Computed properties of Sc2Ge2SeS4 (P3m1)

This crystal was built from Sc2Ge2Te5 (P-3m1; itself made from Ge2Sb2Te5 by substitution) by replacing Te by Se, then replacing 80% of the Se by S in an ordered pattern.

How was it computed?
rVV10: plane-wave DFT (our DFT code), gave the structure
HSE06: hybrid DFT (VASP), at the rVV10 geometry
SCAN: meta-GGA DFT (VASP), at the rVV10 geometry

Computing times, on virtual CPUs of a shared Intel Xeon (Granite Rapids) server
Method | k-points | One run
rVV10 (our DFT code) | 7×7×2 | 67 s on 1 CPU
SCAN (VASP) | 7×7×2 | not given
HSE06 (VASP) | 4×4×1 | not given
One run is the wall time to compute the 9-atom cell from scratch, at fixed geometry with those k-points, plus any analysis of its bands, orbitals and charges, which differs between methods.

The formation energy's elemental references include the S8 molecule. The geometry comes from the rVV10 functional, which tends to make lattice constants too large, by up to about 3%.

Where are the atoms?
The crystal is trigonal (P3m1). Its primitive cell in JSON:
{"lattice_angstrom": [[3.8341, 0.0, 0.0], [-1.917, 3.3204, 0.0], [0.0, 0.0, 15.4825]], "species": ["Sc", "Sc", "Ge", "Ge", "S", "S", "S", "S", "Se"], "fractional": [[0.0, 0.0, 0.6795], [0.0, 0.0, 0.3165], [0.3333, 0.6667, 0.8951], [0.6667, 0.3333, 0.1021], [0.0, 0.0, 0.9986], [0.6667, 0.3333, 0.7893], [0.3333, 0.6667, 0.2084], [0.3333, 0.6667, 0.604], [0.6667, 0.3333, 0.4066]]}

What is known of its stability?
At 0 K, rVV10 finds it unstable, with imaginary vibration at the zone centre (down to 51i cm⁻¹).

What does the calculation predict?
Band gap (eV): rVV10 gives 0.99, HSE06 gives 1.41, SCAN gives 1.15
Formation energy (eV/atom): rVV10 gives −1.207
Volume per atom (Å³): rVV10 gives 21.90
Harmonic-mean electron mass (m_e): rVV10 gives 0.346, SCAN gives 0.387

In rVV10 the gap is direct; the conduction edge is mainly Ge p and S s. LDA in the program GPAW disagrees on the volume per atom, giving 19.79 Å³.